Relaxed structures: Mg4Sc5Al

Films of Mg4Sc5Al with (110) faces were cut to different thicknesses. Each has the bulk's composition, and bare surfaces. The in-plane lattice was held at the bulk's, and all atoms relaxed.

The (110) surface of Mg4Sc5Al (P4/mmm), 5.0 Å film, relaxed in r2SCAN:
20
Lattice="17.9076 0 0 0 5.0012 0 0 0 15.4751" pbc="T T F"
Mg 1.69 0 5.977
Mg 16.217 0 5.977
Al 8.954 0 6.185
Mg 5.4 0 6.507
Mg 12.507 0 6.507
Sc 7.475 2.501 6.714
Sc 10.433 2.501 6.714
Sc 0 2.501 6.904
Sc 3.321 2.501 6.85
Sc 14.586 2.501 6.85
Sc 0 0 8.571
Sc 3.321 0 8.625
Sc 14.586 0 8.625
Sc 7.475 0 8.761
Sc 10.433 0 8.761
Mg 5.4 2.501 8.968
Mg 12.507 2.501 8.968
Al 8.954 2.501 9.29
Mg 1.69 2.501 9.498
Mg 16.217 2.501 9.498

The (110) surface of Mg4Sc5Al (P4/mmm), 5.0 Å film, relaxed in PBEsol:
20
Lattice="17.7929 0 0 0 4.9465 0 0 0 15.4751" pbc="T T F"
Mg 1.723 0 6.044
Mg 16.07 0 6.044
Al 8.896 0 6.213
Mg 5.383 0 6.372
Mg 12.41 0 6.372
Sc 7.371 2.473 6.816
Sc 10.422 2.473 6.816
Sc 0 2.473 6.923
Sc 3.41 2.473 6.884
Sc 14.383 2.473 6.884
Sc 0 0 8.552
Sc 3.41 0 8.591
Sc 14.383 0 8.591
Sc 7.371 0 8.659
Sc 10.422 0 8.659
Mg 5.383 2.473 9.103
Mg 12.41 2.473 9.103
Al 8.896 2.473 9.262
Mg 1.723 2.473 9.431
Mg 16.07 2.473 9.431

The (110) surface of Mg4Sc5Al (P4/mmm), 7.4 Å film, relaxed in r2SCAN:
30
Lattice="17.9076 0 0 0 5.0012 0 0 0 17.9502" pbc="T T F"
Mg 1.817 0 6.436
Mg 5.509 0 6.444
Mg 12.398 0 6.444
Mg 16.09 0 6.436
Al 8.954 0 6.498
Sc 0 2.501 6.579
Sc 3.67 2.501 6.6
Sc 7.37 2.501 6.581
Sc 10.538 2.501 6.581
Sc 14.238 2.501 6.6
Sc 0 0 8.975
Sc 3.653 0 8.975
Sc 7.265 0 8.975
Sc 10.643 0 8.975
Sc 14.255 0 8.975
Mg 1.824 2.501 8.975
Mg 5.488 2.501 8.975
Al 8.954 2.501 8.975
Mg 12.42 2.501 8.975
Mg 16.084 2.501 8.975
Sc 0 2.501 11.371
Sc 3.67 2.501 11.35
Sc 7.37 2.501 11.37
Sc 10.538 2.501 11.37
Sc 14.238 2.501 11.35
Mg 1.817 0 11.514
Mg 5.509 0 11.506
Al 8.954 0 11.452
Mg 12.398 0 11.506
Mg 16.09 0 11.514

The (110) surface of Mg4Sc5Al (P4/mmm), 7.4 Å film, relaxed in PBEsol:
30
Lattice="17.7929 0 0 0 4.9465 0 0 0 17.9502" pbc="T T F"
Mg 1.808 0 6.452
Mg 5.475 0 6.458
Al 8.896 0 6.547
Mg 12.318 0 6.458
Mg 15.985 0 6.452
Sc 0 2.473 6.622
Sc 3.644 2.473 6.639
Sc 7.322 2.473 6.616
Sc 10.471 2.473 6.616
Sc 14.149 2.473 6.639
Sc 0 0 8.975
Sc 3.624 0 8.975
Sc 7.208 0 8.975
Sc 10.585 0 8.975
Sc 14.169 0 8.975
Mg 1.812 2.473 8.975
Mg 5.451 2.473 8.975
Al 8.896 2.473 8.975
Mg 12.342 2.473 8.975
Mg 15.981 2.473 8.975
Sc 0 2.473 11.328
Sc 3.644 2.473 11.311
Sc 7.322 2.473 11.334
Sc 10.471 2.473 11.334
Sc 14.149 2.473 11.311
Al 8.896 0 11.403
Mg 1.808 0 11.498
Mg 5.475 0 11.492
Mg 12.318 0 11.492
Mg 15.985 0 11.498

The (110) surface of Mg4Sc5Al (P4/mmm), 9.9 Å film, relaxed in r2SCAN:
40
Lattice="17.9076 0 0 0 5.0012 0 0 0 20.4252" pbc="T T F"
Mg 1.79 0 6.317
Mg 5.584 0 6.256
Mg 12.324 0 6.256
Mg 16.117 0 6.317
Al 8.954 0 6.39
Sc 3.697 2.501 6.548
Sc 14.211 2.501 6.548
Sc 0 2.501 6.711
Sc 7.389 2.501 6.673
Sc 10.519 2.501 6.673
Sc 3.713 0 8.733
Sc 14.195 0 8.733
Sc 0 0 8.904
Sc 7.278 0 8.903
Sc 10.629 0 8.903
Mg 1.93 2.501 9.078
Mg 5.428 2.501 9.083
Al 8.954 2.501 9.143
Mg 12.48 2.501 9.083
Mg 15.978 2.501 9.078
Mg 1.93 0 11.347
Mg 5.428 0 11.342
Al 8.954 0 11.282
Mg 12.48 0 11.342
Mg 15.978 0 11.347
Sc 0 2.501 11.521
Sc 7.278 2.501 11.522
Sc 10.629 2.501 11.522
Sc 3.713 2.501 11.692
Sc 14.195 2.501 11.692
Sc 0 0 13.714
Sc 7.389 0 13.752
Sc 10.519 0 13.752
Sc 3.697 0 13.877
Sc 14.211 0 13.877
Al 8.954 2.501 14.035
Mg 1.79 2.501 14.108
Mg 16.117 2.501 14.108
Mg 5.584 2.501 14.17
Mg 12.324 2.501 14.17

The (110) surface of Mg4Sc5Al (P4/mmm), 9.9 Å film, relaxed in PBEsol:
40
Lattice="17.7929 0 0 0 4.9465 0 0 0 20.4252" pbc="T T F"
Mg 1.768 0 6.285
Mg 5.54 0 6.27
Mg 12.253 0 6.27
Mg 16.025 0 6.285
Al 8.896 0 6.426
Sc 3.648 2.473 6.619
Sc 14.145 2.473 6.619
Sc 7.342 2.473 6.739
Sc 10.451 2.473 6.739
Sc 0 2.473 6.782
Sc 3.664 0 8.7
Sc 14.129 0 8.7
Sc 0 0 8.873
Sc 7.229 0 8.905
Sc 10.564 0 8.905
Mg 1.907 2.473 9.123
Mg 5.372 2.473 9.113
Mg 12.421 2.473 9.113
Mg 15.886 2.473 9.123
Al 8.896 2.473 9.17
Mg 1.907 0 11.302
Mg 5.372 0 11.312
Al 8.896 0 11.255
Mg 12.421 0 11.312
Mg 15.886 0 11.302
Sc 7.229 2.473 11.521
Sc 10.564 2.473 11.521
Sc 0 2.473 11.552
Sc 3.664 2.473 11.726
Sc 14.129 2.473 11.726
Sc 0 0 13.644
Sc 7.342 0 13.686
Sc 10.451 0 13.686
Sc 3.648 0 13.806
Sc 14.145 0 13.806
Al 8.896 2.473 14
Mg 1.768 2.473 14.14
Mg 16.025 2.473 14.14
Mg 5.54 2.473 14.155
Mg 12.253 2.473 14.155
